CoNiW2O8 (C2/m)

The starting structure is that of NiMoO4 (C2/m), with the Ni on one of its sites replaced by Co, and Mo replaced by W.

Method
VASP relaxed the atoms and the lattice in PBE+U, with PBE PAW potentials (O, Co, Ni_pv, W_sv), a 520 eV cutoff, Gaussian smearing of 0.05 eV, U = 3.32 eV on Co d, U = 6.2 eV on Ni d, U = 6.2 eV on W d and 4×4×3 k-points along the computed cell's own vectors. r2SCAN was run once at that geometry, with no U, from the same starting spins. The spins are collinear and spin–orbit coupling is left out, so no moment has an orbital part. An atom's moment is the part within a sphere round it, so the atoms' moments needn't add up to the cell's. In a test, such moments on V to Ni lay typically 0.2 to 0.4 μB from measured ordered moments. In a test, a search of spin orders like the one below ended with antiparallel spins for three in four known antiferromagnets, and with parallel ones for seven in eight ferromagnets.

Computing times, on virtual CPUs of a shared server
Method | k-points | Work | Runs | Total CPU time
PBE+U (VASP) | 4×4×3 | 1 cell of 24 atoms, relaxed | 4 | 21 h
r2SCAN (VASP) | 4×4×3 | 1 cell of 24 atoms, fixed geometry | 1 | 2.1 h
A total includes any relaxation, mostly from another method's geometry, and further runs for band edges, spin states, other properties or references, whose cells and meshes can differ.

The PBE+U formation energy is against the pure elements, each relaxed by the same method but with no U on Co, Ni or W. It includes the fitted corrections of Wang et al. (2021) that the Materials Project uses: −0.687 eV for each O, −1.638 eV for each Co, −2.541 eV for each Ni and −4.438 eV for each W. In a test on known compounds, such values lay typically 0.05 eV per atom from measured enthalpies, and over 0.18 in one case of ten. It doesn't show whether the crystal is stable against other compounds.

Structure
The crystal is monoclinic, C2/m (No. 12), with a = 9.777 Å, b = 8.911 Å, c = 7.900 Å, β = 114.3°. These and the sites are of the conventional cell, and the computed one has 24 atoms.

Element | Site | Position | Spin moment in PBE+U (μB) | Spin moment in r2SCAN (μB)
O | 8j | 0.0099, 0.3504, 0.2439 | 0.04 | 0.06
O | 8j | 0.1561, 0.1675, 0.0702 | 0.03 | 0.05
O | 8j | 0.1635, 0.1560, 0.5827 | 0.02 | 0.05
O | 4i | 0.3480, 0, 0.4344 | 0.07 | 0.11
O | 4i | 0.6477, 0, 0.0823 | 0.02 | 0.04
Co | 4i | 0.3012, 0, 0.1585 | 2.74 | 2.70
Ni | 4h | 0, 0.3090, 1/2 | 1.80 | 1.70
W | 4i | 0.2890, 0, 0.6382 | 0.06 | 0.04
W | 4g | 0, 0.2927, 0 | 0.06 | 0.04

Results
Property | Method and value
Net spin moment of the 24-atom cell | PBE+U gives 10.00 μB, r2SCAN gives 10.00 μB
Formation energy | PBE+U gives −1.893 eV/atom
Volume | PBE+U gives 13.07 Å³ per atom

In PBE+U the state given has parallel spins, and a gap at the computed k-points. Its spins started with sizes of 4 μB on Co, 3 μB on Ni and 0.6 μB on W. The crystal was first relaxed from a start with parallel spins, and two other patterns of signs were then tried at that geometry. The first state is the one given. The nearest other had antiparallel spins that cancel, and lay within 1 meV per atom of Co or Ni of it, above or below. So small a difference leaves the true order open. The relaxation kept the symmetry of the atoms and their starting spins. Any distortions of under 0.02 Å were then averaged out.